InBAlP3 (P3m1)

This crystal was built from InGaAlP3 (P3m1; itself made from GaP by substitution) by replacing Ga by B.

Our DFT code relaxed the cell in PBEsol, with our DFT code's soft PAW datasets, plane waves to 420 eV, Gaussian smearing of 0.1 eV. That geometry also served for the hybrid HSE06@PBE (GPAW). A copy was also relaxed with the machine-learned potential PET-OMAD-S.

Computing times, on virtual CPUs of a shared Intel Xeon (Granite Rapids) server
Method | k-points | One run
PBEsol (our DFT code) | 12×12×4 | 46 s on 1 CPU
HSE06@PBE (GPAW) | 7×7×2 | not given
PET-OMAD-S | n/a | under 1 s on 1 CPU
One run is the wall time to compute the 6-atom cell from scratch, at fixed geometry with those k-points, plus any analysis of its bands, orbitals and charges, which differs between methods.

The formation energy's elemental references include orthorhombic P.

{"space_group": "P3m1 (No. 156)", "abc_angstrom": [3.739, 3.739, 9.389], "angles": [90, 90, 120], "sites": [["Al", "1a", 0, 0, 0.0186], ["P", "1a", 0, 0, 0.2707], ["P", "1c", 0.6667, 0.3333, 0.5401], ["P", "1b", 0.3333, 0.6667, 0.9268], ["B", "1c", 0.6667, 0.3333, 0.3337], ["In", "1b", 0.3333, 0.6667, 0.6602]]}

Al has 4 P at 2.32 to 2.37 Å; In has 4 P at 2.44 to 2.50 Å; B has 4 P at 1.94 to 2.24 Å.

Property | Method and value
Band gap (eV) | PBEsol gives 0.22, HSE06@PBE gives 0.92
Formation energy (eV/atom) | PBEsol gives −0.074, PET-OMAD-S gives −0.078
Volume per atom (Å³) | PBEsol gives 18.95, PET-OMAD-S gives 18.86
Bulk modulus (GPa) | PBEsol gives 87, PET-OMAD-S gives 85
Shear modulus (GPa) | PBEsol gives 42, PET-OMAD-S gives 32

The PBEsol gap is so narrow that the bands may be crossed or inverted.

At 0 K, PET-OMAD-S finds no imaginary vibration in a supercell of 24 atoms.